Monoclinic WTa4Nb2 from first principles

WTa4Nb2 was derived from WMo6 (C2/m; itself made from Mo by substitution) by replacing Mo by Nb, then replacing 66.7% of the Nb by Ta in an ordered pattern.

VASP relaxed the cell in r2SCAN, with PBE PAW potentials (Nb_sv, Ta_pv, W_sv), a 450 eV cutoff, Gaussian smearing of 0.1 eV. A copy was also relaxed with PBEsol (VASP) and the machine-learned potential PET-MAD-S 1.6.

Computing times, on virtual CPUs of a shared Intel Xeon server
Method | k-points | One run
r2SCAN (VASP) | 13×8×8 | not given
r2SCAN (GPAW) | 13×8×8 | 13 min on 8 CPUs
PBEsol (VASP) | 13×8×8 | not given
TM (VASP) | 13×8×8 | not given
PET-MAD-S 1.6 | n/a | under 1 s on 1 CPU
One run is the wall time to compute the 7-atom cell from scratch, at fixed geometry with those k-points, plus any analysis of its bands, orbitals and charges, which differs between methods.

The density of states is a broadened average over interpolated bands, and can be 20% or more from the value at the Fermi level itself.

Property | Method and value
Formation energy (eV/atom) | r2SCAN gives −0.018, PBEsol gives −0.019, PET-MAD-S 1.6 gives −0.021
Volume per atom (Å³) | r2SCAN gives 17.71, PBEsol gives 17.29, PET-MAD-S 1.6 gives 17.80
Bulk modulus (GPa) | PET-MAD-S 1.6 gives 136
Density of states within 0.4 eV of E_F (states/eV per atom) | r2SCAN gives 1.12, PBEsol gives 1.17

It has no band gap in r2SCAN, and the states at the Fermi level are mainly Ta d and Nb d.

At 0 K, PET-MAD-S 1.6 finds no imaginary vibration in a supercell of 56 atoms.

Monoclinic, Cm (No. 8), with a = 18.818 Å, b = 4.627 Å, c = 2.862 Å, β = 96.0°
Nb 2a (0.4304, 0, 0.272), 2a (0.7137, 0, 0.145)
Ta 2a (0.5698, 0, 0.728), 2a (0.1408, 0, 0.409), 2a (0.2861, 0, 0.878), 2a (0.8591, 0, 0.563)
W 2a (0.0001, 0, 0.005)